Relaxed structures: ThTi2O6

A uniaxial stress strained ThTi2O6 along [001]. Positive strain is tensile. The atoms and the rest of the lattice relaxed, so that the only stress is the imposed one.

ThTi2O6 (C2/m), relaxed in r2SCAN:
{"group": "C2/m", "cell": {"a": 9.851, "b": 3.822, "c": 7.05, "beta": 119.06}, "sites": [["O", "4i", 0.0237, 0, 0.6879], ["O", "4i", 0.1561, 0.5, 0.1101], ["O", "4i", 0.2208, 0.5, 0.5944], ["Th", "2a", 0, 0, 0], ["Ti", "4i", 0.1764, 0, 0.6062]]}

ThTi2O6 (C2/m), relaxed in PBEsol:
{"group": "C2/m", "cell": {"a": 9.852, "b": 3.809, "c": 7.014, "beta": 119.75}, "sites": [["O", "4i", 0.0248, 0, 0.689], ["O", "4i", 0.1549, 0.5, 0.1062], ["O", "4i", 0.2239, 0.5, 0.5977], ["Th", "2a", 0, 0, 0], ["Ti", "4i", 0.1768, 0, 0.6067]]}

ThTi2O6 (C2/m), +1% uniaxial strain along [001], relaxed in r2SCAN:
{"group": "C2/m", "cell": {"a": 9.862, "b": 3.811, "c": 7.12, "beta": 119.35}, "sites": [["O", "4i", 0.0239, 0, 0.6876], ["O", "4i", 0.156, 0.5, 0.1116], ["O", "4i", 0.2207, 0.5, 0.5936], ["Th", "2a", 0, 0, 0], ["Ti", "4i", 0.1755, 0, 0.6048]]}

ThTi2O6 (C2/m), +1% uniaxial strain along [001], relaxed in PBEsol:
{"group": "C2/m", "cell": {"a": 9.862, "b": 3.798, "c": 7.084, "beta": 120.03}, "sites": [["O", "4i", 0.0249, 0, 0.6888], ["O", "4i", 0.1549, 0.5, 0.1077], ["O", "4i", 0.2238, 0.5, 0.5969], ["Th", "2a", 0, 0, 0], ["Ti", "4i", 0.1759, 0, 0.6053]]}

ThTi2O6 (C2/m), +2% uniaxial strain along [001], relaxed in r2SCAN:
{"group": "C2/m", "cell": {"a": 9.875, "b": 3.801, "c": 7.19, "beta": 119.65}, "sites": [["O", "4i", 0.0242, 0, 0.6872], ["O", "4i", 0.1559, 0.5, 0.113], ["O", "4i", 0.2208, 0.5, 0.593], ["Th", "2a", 0, 0, 0], ["Ti", "4i", 0.1747, 0, 0.6036]]}

ThTi2O6 (C2/m), +2% uniaxial strain along [001], relaxed in PBEsol:
{"group": "C2/m", "cell": {"a": 9.876, "b": 3.787, "c": 7.154, "beta": 120.32}, "sites": [["O", "4i", 0.0252, 0, 0.6885], ["O", "4i", 0.1549, 0.5, 0.1091], ["O", "4i", 0.2238, 0.5, 0.5962], ["Th", "2a", 0, 0, 0], ["Ti", "4i", 0.175, 0, 0.6041]]}

ThTi2O6 (C2/m), +3% uniaxial strain along [001], relaxed in r2SCAN:
{"group": "C2/m", "cell": {"a": 9.89, "b": 3.791, "c": 7.261, "beta": 119.95}, "sites": [["O", "4i", 0.0244, 0, 0.6867], ["O", "4i", 0.1558, 0.5, 0.1142], ["O", "4i", 0.2209, 0.5, 0.5924], ["Th", "2a", 0, 0, 0], ["Ti", "4i", 0.1738, 0, 0.6023]]}

ThTi2O6 (C2/m), +3% uniaxial strain along [001], relaxed in PBEsol:
{"group": "C2/m", "cell": {"a": 9.89, "b": 3.777, "c": 7.224, "beta": 120.62}, "sites": [["O", "4i", 0.0255, 0, 0.688], ["O", "4i", 0.1549, 0.5, 0.1104], ["O", "4i", 0.224, 0.5, 0.5957], ["Th", "2a", 0, 0, 0], ["Ti", "4i", 0.1741, 0, 0.6028]]}

ThTi2O6 (C2/m), +3% uniaxial strain along [001], other dimensions held, relaxed in r2SCAN:
{"group": "C2/m", "cell": {"a": 9.924, "b": 3.823, "c": 7.261, "beta": 119.81}, "sites": [["O", "4i", 0.0252, 0, 0.6873], ["O", "4i", 0.1547, 0.5, 0.1167], ["O", "4i", 0.2203, 0.5, 0.5916], ["Th", "2a", 0, 0, 0], ["Ti", "4i", 0.1743, 0, 0.6019]]}

ThTi2O6 (C2/m), +3% uniaxial strain along [001], other dimensions held, relaxed in PBEsol:
{"group": "C2/m", "cell": {"a": 9.926, "b": 3.809, "c": 7.224, "beta": 120.48}, "sites": [["O", "4i", 0.0262, 0, 0.6885], ["O", "4i", 0.1538, 0.5, 0.1131], ["O", "4i", 0.2233, 0.5, 0.5947], ["Th", "2a", 0, 0, 0], ["Ti", "4i", 0.1745, 0, 0.6023]]}
